Relaxed structures: Mn2PI

In Mn2PI, every I atom was replaced by Cl or Br. Each began in the structure of Mn2PI, and the atoms and the lattice relaxed within its symmetry.

Mn2PI (P3m1), spin-polarized, unstable to distortion according to a learned potential, relaxed in rev-vdW-DF2 (VASP):
{"group": "P3m1", "cell": {"a": 3.954, "c": 6.826}, "sites": [["I", "1c", "2/3", "1/3", 0.8866], ["Mn", "1b", "1/3", "2/3", 0.1011], ["Mn", "1c", "2/3", "1/3", 0.3343], ["P", "1b", "1/3", "2/3", 0.428]]}

Mn2PCl (P3m1), spin-polarized, unstable to distortion according to a learned potential, relaxed in rev-vdW-DF2 (VASP):
{"group": "P3m1", "cell": {"a": 3.839, "c": 6.274}, "sites": [["Cl", "1c", "2/3", "1/3", 0.9124], ["Mn", "1b", "1/3", "2/3", 0.0759], ["Mn", "1c", "2/3", "1/3", 0.3261], ["P", "1b", "1/3", "2/3", 0.4355]]}

Mn2PBr (P3m1), spin-polarized, unstable to distortion according to a learned potential, relaxed in rev-vdW-DF2 (VASP):
{"group": "P3m1", "cell": {"a": 3.87, "c": 6.616}, "sites": [["Br", "1c", "2/3", "1/3", 0.8968], ["Mn", "1b", "1/3", "2/3", 0.0903], ["Mn", "1c", "2/3", "1/3", 0.3321], ["P", "1b", "1/3", "2/3", 0.4307]]}

Mn2PBr (P3m1), held on the lattice of Mn2PI, spin-polarized, relaxed in rev-vdW-DF2 (VASP):
{"group": "P3m1", "cell": {"a": 3.954, "c": 6.826}, "sites": [["Br", "1c", "2/3", "1/3", 0.9075], ["Mn", "1b", "1/3", "2/3", 0.0898], ["Mn", "1c", "2/3", "1/3", 0.333], ["P", "1b", "1/3", "2/3", 0.4198]]}
